Relaxed structures: FeCl2

Sheets with different numbers of (0001) layers were taken from layered FeCl2, stacked as in the bulk. Each sheet stands free in vacuum, and its atoms and in-plane lattice relaxed.

A sheet of FeCl2 (R-3m), 1 layer, spin-polarized, relaxed in rev-vdW-DF2 (VASP):
3
Lattice="3.4672 0 0 -1.7336 3.0027 0 0 0 15.815" pbc="T T F"
Cl 0 2.002 6.495
Fe 0 0 7.907
Cl 1.734 1.001 9.32

A sheet of FeCl2 (R-3m), 2 layers, spin-polarized, relaxed in rev-vdW-DF2 (VASP):
6
Lattice="3.4673 0 0 -1.7337 3.0028 0 0 0 21.6734" pbc="T T F"
Cl 0 2.002 6.473
Fe 0 0 7.886
Cl 1.734 1.001 9.297
Cl 0 0 12.376
Fe 1.734 1.001 13.787
Cl 0 2.002 15.2

A sheet of FeCl2 (R-3m), 3 layers, spin-polarized, relaxed in rev-vdW-DF2 (VASP):
9
Lattice="3.4672 0 0 -1.7336 3.0027 0 0 0 27.5318" pbc="T T F"
Cl 0 2.002 6.454
Fe 0 0 7.867
Cl 1.734 1.001 9.278
Cl 0 0 12.354
Fe 1.734 1.001 13.766
Cl 0 2.002 15.177
Cl 1.734 1.001 18.254
Fe 0 2.002 19.665
Cl 0 0 21.078
